Relaxed structures: ZnSnF6

Biaxial strain was applied to ZnSnF6 in the (100) plane. Positive strain is tensile. Indices refer to the conventional cell of the ordered crystal (Pm). The atoms and the rest of the lattice relaxed, so that the only stress is the imposed one.

ZnSnF6 (Pm), -1% biaxial strain in the (100) plane, relaxed in PBE+D3(BJ):
{"group": "Pm", "cell": {"a": 4.193, "b": 5.608, "c": 4.888, "beta": 114.05}, "sites": [["F", "1a", 0.6941, 0, 0.7224], ["F", "1b", 0.7349, 0.5, 0.739], ["F", "2c", 0.0468, 0.244, 0.402], ["F", "2c", 0.3622, 0.2407, 0.0373], ["Sn", "1a", 0.1845, 0, 0.7171], ["Zn", "1b", 0.7465, 0.5, 0.1209]]}

ZnSnF6 (Pm), +1% biaxial strain in the (100) plane, relaxed in PBE+D3(BJ):
{"group": "Pm", "cell": {"a": 4.179, "b": 5.721, "c": 4.968, "beta": 114.6}, "sites": [["F", "1a", 0.9776, 0, 0.2837], ["F", "1b", 0.9847, 0.5, 0.249], ["F", "2c", 0.3312, 0.2367, 0.9686], ["F", "2c", 0.6399, 0.243, 0.595], ["Sn", "1a", 0.4738, 0, 0.2861], ["Zn", "1b", 0.6216, 0.5, 0.8759]]}

ZnSnF6 (Pm), +2% biaxial strain in the (100) plane, relaxed in PBE+D3(BJ):
{"group": "Pm", "cell": {"a": 4.175, "b": 5.778, "c": 4.963, "beta": 113.77}, "sites": [["F", "1a", 0.9802, 0, 0.2868], ["F", "1b", 0.9798, 0.5, 0.2426], ["F", "2c", 0.3348, 0.2347, 0.9717], ["F", "2c", 0.6374, 0.2426, 0.5935], ["Sn", "1a", 0.4764, 0, 0.2877], ["Zn", "1b", 0.6192, 0.5, 0.8745]]}

ZnSnF6 (Pm), +2% biaxial strain in the (100) plane, other dimensions held, relaxed in PBE+D3(BJ):
{"group": "Pm", "cell": {"a": 4.2, "b": 5.778, "c": 5.013, "beta": 114.43}, "sites": [["F", "1a", 0.9814, 0, 0.2883], ["F", "1b", 0.98, 0.5, 0.2394], ["F", "2c", 0.3365, 0.2345, 0.9733], ["F", "2c", 0.6361, 0.2425, 0.5934], ["Sn", "1a", 0.4766, 0, 0.2881], ["Zn", "1b", 0.6167, 0.5, 0.8728]]}
